Relaxed structures: Be3ZnO4

In Be3ZnO4, every Zn atom was replaced by Mg, Cd or Hg. Each began in the structure of Be3ZnO4, and the atoms and the lattice relaxed within its symmetry.

Be3ZnO4 (I-42m), relaxed in PBE (our DFT code):
{"group": "I-42m", "cell": {"a": 4.057, "c": 7.917}, "sites": [["Be", "2a", 0, 0, 0], ["Be", "4d", 0, 0.5, 0.25], ["O", "8i", 0.2203, 0.2203, 0.8628], ["Zn", "2b", 0, 0, 0.5]]}

Be3ZnO4 (I-42m), relaxed in PBE+D3(BJ) (VASP):
{"group": "I-42m", "cell": {"a": 4.034, "c": 7.852}, "sites": [["Be", "2a", 0, 0, 0], ["Be", "4d", 0, 0.5, 0.25], ["O", "8i", 0.2196, 0.2196, 0.8624], ["Zn", "2b", 0, 0, 0.5]]}

Be3ZnO4 (I-42m), relaxed in r2SCAN+rVV10 (our DFT code):
{"group": "I-42m", "cell": {"a": 4.015, "c": 7.82}, "sites": [["Be", "2a", 0, 0, 0], ["Be", "4d", 0, 0.5, 0.25], ["O", "8i", 0.2208, 0.2208, 0.863], ["Zn", "2b", 0, 0, 0.5]]}

Be3MgO4 (I-42m), relaxed in PBE+D3(BJ) (VASP):
{"group": "I-42m", "cell": {"a": 4.038, "c": 7.794}, "sites": [["Be", "2a", 0, 0, 0], ["Be", "4d", 0, 0.5, 0.25], ["Mg", "2b", 0, 0, 0.5], ["O", "8i", 0.2223, 0.2223, 0.8637]]}

Be3MgO4 (I-42m), relaxed in r2SCAN+rVV10 (our DFT code):
{"group": "I-42m", "cell": {"a": 4.027, "c": 7.785}, "sites": [["Be", "2a", 0, 0, 0], ["Be", "4d", 0, 0.5, 0.25], ["Mg", "2b", 0, 0, 0.5], ["O", "8i", 0.2227, 0.2227, 0.8639]]}

Be3CdO4 (I-42m), relaxed in PBE (our DFT code):
{"group": "I-42m", "cell": {"a": 4.251, "c": 7.928}, "sites": [["Be", "2a", 0, 0, 0], ["Be", "4d", 0, 0.5, 0.25], ["Cd", "2b", 0, 0, 0.5], ["O", "8i", 0.2043, 0.2043, 0.855]]}

Be3CdO4 (I-42m), relaxed in PBE+D3(BJ) (VASP):
{"group": "I-42m", "cell": {"a": 4.236, "c": 7.839}, "sites": [["Be", "2a", 0, 0, 0], ["Be", "4d", 0, 0.5, 0.25], ["Cd", "2b", 0, 0, 0.5], ["O", "8i", 0.2033, 0.2033, 0.8542]]}

Be3CdO4 (I-42m), relaxed in r2SCAN+rVV10 (our DFT code):
{"group": "I-42m", "cell": {"a": 4.221, "c": 7.784}, "sites": [["Be", "2a", 0, 0, 0], ["Be", "4d", 0, 0.5, 0.25], ["Cd", "2b", 0, 0, 0.5], ["O", "8i", 0.2043, 0.2043, 0.8547]]}

Be3HgO4 (I-42m), relaxed in PBE+D3(BJ) (VASP):
{"group": "I-42m", "cell": {"a": 4.264, "c": 7.958}, "sites": [["Be", "2a", 0, 0, 0], ["Be", "4d", 0, 0.5, 0.25], ["Hg", "2b", 0, 0, 0.5], ["O", "8i", 0.1986, 0.1986, 0.852]]}

Be3HgO4 (I-42m), relaxed in r2SCAN+rVV10 (our DFT code):
{"group": "I-42m", "cell": {"a": 4.247, "c": 7.906}, "sites": [["Be", "2a", 0, 0, 0], ["Be", "4d", 0, 0.5, 0.25], ["Hg", "2b", 0, 0, 0.5], ["O", "8i", 0.1997, 0.1997, 0.8526]]}

Be3CdO4 (I-42m), held on the lattice of Be3ZnO4, relaxed in PBE (our DFT code):
{"group": "I-42m", "cell": {"a": 4.057, "c": 7.917}, "sites": [["Be", "2a", 0, 0, 0], ["Be", "4d", 0, 0.5, 0.25], ["Cd", "2b", 0, 0, 0.5], ["O", "8i", 0.2034, 0.2034, 0.8543]]}

Be3CdO4 (I-42m), held on the lattice of Be3ZnO4, relaxed in PBE+D3(BJ) (VASP):
{"group": "I-42m", "cell": {"a": 4.034, "c": 7.853}, "sites": [["Be", "2a", 0, 0, 0], ["Be", "4d", 0, 0.5, 0.25], ["Cd", "2b", 0, 0, 0.5], ["O", "8i", 0.2023, 0.2023, 0.8536]]}

Be3CdO4 (I-42m), held on the lattice of Be3ZnO4, relaxed in r2SCAN+rVV10 (our DFT code):
{"group": "I-42m", "cell": {"a": 4.015, "c": 7.821}, "sites": [["Be", "2a", 0, 0, 0], ["Be", "4d", 0, 0.5, 0.25], ["Cd", "2b", 0, 0, 0.5], ["O", "8i", 0.2033, 0.2033, 0.8541]]}
